Computed properties of Zr3RhIn3Ge2 (P-62m)

Zr3RhIn3Ge2 was modelled from Zr3RhGa3Ge2 (P-62m) by replacing Ga by In.

Method
Our DFT code relaxed the cell in r2SCAN, with our DFT code's soft PAW datasets, plane waves to 500 eV, Gaussian smearing of 0.1 eV. That geometry also served for the hybrid HSE06 (our DFT code) and the hybrid HSEsol+SOC (our DFT code). A copy was also relaxed with PBEsol (our DFT code).

Computing times, on virtual CPUs of a shared AMD EPYC server
Method | k-points | One run
r2SCAN (our DFT code) | 5×5×8 | 54 s on 1 CPU
r2SCAN (GPAW) | 5×5×8 | not given
PBEsol (our DFT code) | 5×5×8 | 38 s on 1 CPU
MS-PBEl (VASP) | 5×5×8 | not given
r2SCAN+SOC (our DFT code) | 5×5×8 | 61 s on 2 CPUs
HSEsol+SOC (our DFT code) | 5×5×8 | 4.2 min on 16 CPUs
HSE06 (our DFT code) | 5×5×8 | 53 s on 6 CPUs
One run is the wall time to compute the 9-atom cell from scratch, at fixed geometry with those k-points, plus any analysis of its bands, orbitals and charges, which differs between methods.

HSE06 tends to make a metal's bands too wide and its moments too large, so a GGA is often nearer to measurement. HSEsol+SOC tends to make a metal's bands too wide and its moments too large, so a GGA is often nearer to measurement. HSEsol is HSE06's screened hybrid on PBEsol in place of PBE. The density of states is a broadened average over interpolated bands, and can be 20% or more from the value at the Fermi level itself.

Structure
The crystal is hexagonal (P-62m). Its primitive cell in extended XYZ format, in Å:
9
Lattice="7.1546 0 0 -3.5773 6.1961 0 0 0 3.9655" pbc="T T T"
In 5.365 0 1.983
In 0.895 1.55 1.983
In -2.683 4.646 1.983
Ge 0 4.131 1.983
Ge 3.577 2.065 1.983
Zr 2.92 0 0
Zr 2.117 3.667 0
Zr -1.46 2.529 0
Rh 0 0 0

Properties
Formation energy (eV/atom): r2SCAN gives −0.512, PBEsol gives −0.493
Volume per atom (Å³): r2SCAN gives 19.53, PBEsol gives 19.08
Density of states at E_F (states/eV per atom): r2SCAN gives 0.80, HSE06 gives 0.58, PBEsol gives 0.85, HSEsol+SOC gives 0.57
Highest phonon at Γ (cm⁻¹): PBEsol gives 248

It has no band gap in r2SCAN, and the states at the Fermi level are mainly Zr d. It has none in HSEsol+SOC or HSE06 either.

Stability
At 0 K, PBEsol finds it unstable against strain.